Crystal record: Ir2Cu2Ag (C2/m)

Ir2Cu2Ag was modelled from Ir2Pd3 (R-3m) by replacing 66.7% of the Pd by Cu in an ordered pattern, then replacing Pd by Ag.

r2SCAN: meta-GGA DFT, gave the structure
HSE06: hybrid DFT, relaxed for itself
PBEsol: plane-wave DFT, relaxed for itself
PET-OMat-S: machine-learned potential, relaxed for itself

Computing times, on virtual CPUs of a shared AMD EPYC server
Method | k-points | One run
r2SCAN | 16×16×4 | 1.9 min on 1 CPU
PBEsol | 16×16×4 | 68 s on 1 CPU
HSE03 | 13×13×3 | 31 s on 6 CPUs
HSE06 | 13×13×3 | 33 s on 6 CPUs
PET-OMat-S | n/a | under 1 s on 1 CPU
One run is the wall time to compute the 5-atom cell from scratch, at fixed geometry with those k-points, plus any analysis of its bands, orbitals and charges, which differs between methods.

To within 0.02 Å, the relaxed crystal has the higher symmetry R-3m. In a test of crystals so near a higher symmetry, about one in twenty had stopped over 1 meV per atom short of its minimum. HSE06 tends to make a metal's bands too wide and its moments too large, so a GGA is often nearer to measurement. The density of states is a broadened average over interpolated bands, and can be 20% or more from the value at the Fermi level itself.

The crystal is monoclinic (C2/m). Its primitive cell in extended XYZ format, in Å:
5
Lattice="-2.7134 0.0003 0.0005 -1.3564 -2.35 0.0005 1.3548 0.7822 10.848" pbc="T T T"
Ag 0 0 0
Cu -1.358 -0.784 2.231
Cu -1.357 -0.784 8.618
Ir -0.001 0 6.51
Ir -2.714 -1.567 4.339

At 0 K, r2SCAN finds no imaginary vibration at the zone centre. In r2SCAN it is unstable against its elements.

Property | Method and value
Formation energy (eV/atom) | r2SCAN gives 0.110, HSE06 gives 0.110, PBEsol gives 0.106, PET-OMat-S gives 0.095
Volume per atom (Å³) | r2SCAN gives 13.84, HSE06 gives 13.97, PBEsol gives 13.62, PET-OMat-S gives 14.22
Bulk modulus (GPa) | PBEsol gives 218, PET-OMat-S gives 178
Density of states at E_F (states/eV per atom) | r2SCAN gives 0.63, HSE06 gives 0.48, PBEsol gives 0.65
Shear modulus (GPa) | PBEsol gives 95, PET-OMat-S gives 77
Debye temperature from elasticity (K) | PBEsol gives 350, PET-OMat-S gives 317

It has no band gap in r2SCAN, and the states at the Fermi level are mainly Ir d. It has none in HSE03 or HSE06 either.